Crystal record: Li3MgO (Pm-3m)

This crystal was derived from Ca3MgO (Pm-3m) by replacing Ca by Li.

Our DFT code relaxed the cell in r2SCAN, with our DFT code's soft PAW datasets, plane waves to 500 eV, Gaussian smearing of 0.1 eV. A copy was also relaxed with the hybrid HSE06 (our DFT code), PBEsol (VASP) and the hybrid HSEsol+SOC (our DFT code).

Computing times, on virtual CPUs of a shared AMD EPYC server
Method | k-points | One run
r2SCAN (our DFT code) | 8×8×8 | 15 s on 1 CPU
r2SCAN (VASP) | 8×8×8 | not given
PBEsol (VASP) | 8×8×8 | not given
OFR2 (VASP) | 8×8×8 | not given
r2SCAN+rVV10 (our DFT code) | 8×8×8 | 20 s on 1 CPU
HSE06 (our DFT code) | 7×7×7 | 19 s on 2 CPUs
HSEsol+SOC (our DFT code) | 7×7×7 | 54 s on 4 CPUs
One run is the wall time to compute the 5-atom cell from scratch, at fixed geometry with those k-points, plus any analysis of its bands, orbitals and charges, which differs between methods.

r2SCAN: This metal's shear constants change too much with the k-mesh or smearing to give. HSE06 tends to make a metal's bands too wide and its moments too large, so a GGA is often nearer to measurement. HSEsol+SOC tends to make a metal's bands too wide and its moments too large, so a GGA is often nearer to measurement. HSEsol is HSE06's screened hybrid on PBEsol in place of PBE. The density of states is a broadened average over interpolated bands, and can be 20% or more from the value at the Fermi level itself.

The crystal is cubic, Pm-3m (No. 221), with a = 4.103 Å. Its sites are O 1b (1/2, 1/2, 1/2); Mg 1a (0, 0, 0); Li 3c (0, 1/2, 1/2).

At 0 K, PBEsol finds no imaginary vibration at the zone centre, though the machine-learned potential MACE-MPA-0 finds it unstable, with imaginary vibration in a supercell of 40 atoms (down to 44i cm⁻¹).

Property | r2SCAN | HSE06 | PBEsol | HSEsol+SOC
Formation energy (eV/atom) | −0.786 | −0.740 | −0.817 | n/a
Volume per atom (Å³) | 13.81 | 13.76 | 13.59 | 13.48
Bulk modulus (GPa) | 37 | 38 | 38 | 40
Density of states at E_F (states/eV per atom) | 0.44 | 0.40 | 0.46 | 0.39
Shear modulus (GPa) | n/a | 14 | n/a | 15
Debye temperature from elasticity (K) | n/a | 426 | n/a | 442
Highest phonon at Γ (cm⁻¹) | n/a | 419 | 423 | 428

It has no band gap in r2SCAN. It has none in HSE06 or HSEsol+SOC either.